Relaxed structures: SnGe2Si3N8

The amount of C in SnGe2Si3N8 was varied, by putting it in place of one N atom (site 2 of 8) in cells of 42, 28 and 14 atoms. In each cell the atoms and the lattice relaxed.

C substituting for N (site 2 of 8) in SnGe2Si3N8 (Pm), 4.17% C, spin-polarized, relaxed in PBEsol (VASP):
42
Lattice="-7.9236 0 -0.0212 3.9433 0 -6.994 0 -9.1232 0" pbc="T T T"
Sn -1.504 -9.117 -5.863
Sn -1.504 -6.089 -5.863
Sn -1.499 -3.041 -5.842
Ge 1.753 -6.076 -5.379
Ge 1.752 -3.041 -5.379
Ge 1.753 -0.006 -5.379
N 2.682 -7.603 -4.984
N 2.673 -4.557 -4.902
N 2.673 -1.525 -4.902
N 0.073 -9.115 -4.627
N 0.073 -6.09 -4.627
N 0.079 -3.041 -4.612
N -2.973 -6.071 -4.458
N -2.973 -0.011 -4.458
N -2.977 -3.041 -4.44
Si -3.754 -7.603 -4.089
Si -3.742 -4.565 -4.037
Si -3.742 -1.517 -4.037
Ge -0.232 -6.073 -2.807
Ge -0.223 -3.041 -2.795
Ge -0.232 -0.009 -2.807
C -3.961 -7.603 -2.274
N -6.392 -6.062 -2.268
N -3.951 -4.587 -2.3
N -6.369 -3.041 -2.261
N -3.951 -1.495 -2.3
N -6.392 -0.02 -2.268
N -1.034 -7.603 -2.158
N -1.109 -4.557 -2.207
N -1.109 -1.526 -2.207
Si -5.612 -4.562 -1.771
Si -5.612 -1.52 -1.771
Si -5.695 -7.603 -1.73
Si -2.492 -7.603 -1.179
Si -2.563 -4.562 -1.212
Si -2.563 -1.52 -1.212
N -2.562 -3.041 -0.26
N -2.537 -6.067 -0.245
N -2.537 -0.015 -0.245
N -5.617 -4.557 -0.073
N -5.617 -1.525 -0.073
N -5.897 -7.603 -0.034

C substituting for N (site 2 of 8) in SnGe2Si3N8 (Pm), 6.25% C, spin-polarized, relaxed in PBEsol (VASP):
28
Lattice="0 -6.08 0 7.9494 0 0.0242 -3.9536 3.04 7.0068" pbc="T T T"
Sn 2.487 -3.034 1.168
Sn 2.487 -0.006 1.168
Ge 5.75 -3.042 1.637
Ge 5.75 0.002 1.637
N 6.675 -4.56 2.061
N 6.669 -1.52 2.116
N 4.071 -3.036 2.398
N 4.071 -0.004 2.398
N 1.001 -3.043 2.558
N 1.001 0.003 2.558
Si 0.217 -4.56 2.945
Si 0.238 -1.52 2.964
Ge 3.77 -3.03 4.219
Ge 3.77 -0.01 4.219
N 0.037 -1.52 4.712
N -2.417 -3.021 4.77
N 2.872 -1.52 4.804
N -2.417 -0.02 4.77
C 0.017 1.52 4.759
N 2.959 1.52 4.858
Si -1.627 -1.52 5.254
Si -1.717 1.52 5.308
Si 1.428 -1.52 5.813
Si 1.498 1.52 5.839
N 1.458 -3.034 6.778
N 1.458 -0.006 6.778
N -1.565 -1.52 6.953
N -1.908 1.52 7.005

C substituting for N (site 2 of 8) in SnGe2Si3N8 (Pm), 12.5% C, spin-polarized, relaxed in PBEsol (VASP):
14
Lattice="0 -3.0194 0 -8.0576 0 -0.0461 3.9882 0 -7.053" pbc="T T T"
Sn -1.516 0 -5.898
Ge 1.756 0 -5.43
N 2.681 -1.51 -4.972
N 0.071 0 -4.664
N -3.066 0 -4.582
Si -3.846 -1.51 -4.167
Ge -0.228 0 -2.835
C -4.026 -1.51 -2.331
N -6.54 0 -2.271
N -1.096 -1.51 -2.229
Si -5.774 -1.51 -1.756
Si -2.538 -1.51 -1.211
N -2.54 0 -0.244
N -5.812 -1.51 -0.052
